Computed properties of Cd2Pb2AsP2Sb (C2)

Cd2Pb2AsP2Sb was derived from Cd2Sn2As3Sb (C2) by replacing 66.7% of the As by P in an ordered pattern, then replacing Sn by Pb.

We optimised the atoms and lattice with plane-wave r2SCAN in our DFT code, keeping the symmetry. For comparison we relaxed it with PBEsol (our DFT code), the machine-learned potential PET-OMat-S and SG4 (VASP).

Computing times, on virtual CPUs of a shared AMD EPYC server
Method | k-points | One run
r2SCAN (our DFT code) | 7×7×7 | 2.3 min on 2 CPUs
PBEsol (our DFT code) | 7×7×7 | 2.4 min on 1 CPU
SG4 (VASP) | 7×7×7 | not given
revTPSS (VASP) | 7×7×7 | not given
HSE06 (VASP) | 6×6×6 | not given
PET-OMat-S | n/a | under 1 s on 1 CPU
One run is the wall time to compute the 8-atom cell from scratch, at fixed geometry with those k-points, plus any analysis of its bands, orbitals and charges, which differs between methods. HSE06 (VASP) takes its exact exchange from every second k-point along each axis.

The formation energy's elemental references include orthorhombic P. SG4 is a GGA for solids, built on the semiclassical atom's expansion to fourth order. The density of states is a broadened average over interpolated bands, and can be 20% or more from the value at the Fermi level itself.

The crystal is monoclinic (C2). Its primitive cell in POSCAR format:
Cd2Pb2AsP2Sb
1.0
6.9568 -3.0767 0.0404
6.9568 3.0767 0.0404
-2.8183 0 5.5816
As P Cd Pb Sb
1 2 2 2 1
Direct
0.7846 0.2154 0.5
0.5149 0.985 0.7477
0.015 0.4851 0.2523
0.1427 0.1413 0.8783
0.8587 0.8573 0.1217
0.6503 0.6044 0.3854
0.3956 0.3497 0.6146
0.2366 0.7634 0

At 0 K, r2SCAN finds no imaginary vibration at the zone centre.

Property | r2SCAN | PBEsol | PET-OMat-S | SG4
Formation energy (eV/atom) | 0.002 | 0.121 | 0.086 | 0.177
Volume per atom (Å³) | 29.95 | 29.30 | 30.99 | 29.21
Bulk modulus (GPa) | n/a | n/a | 41 | n/a
Density of states at E_F (states/eV per atom) | 0.03 | 0.07 | n/a | 0.06
Highest phonon at Γ (cm⁻¹) | 280 | 280 | 257 | n/a

It has no band gap in r2SCAN.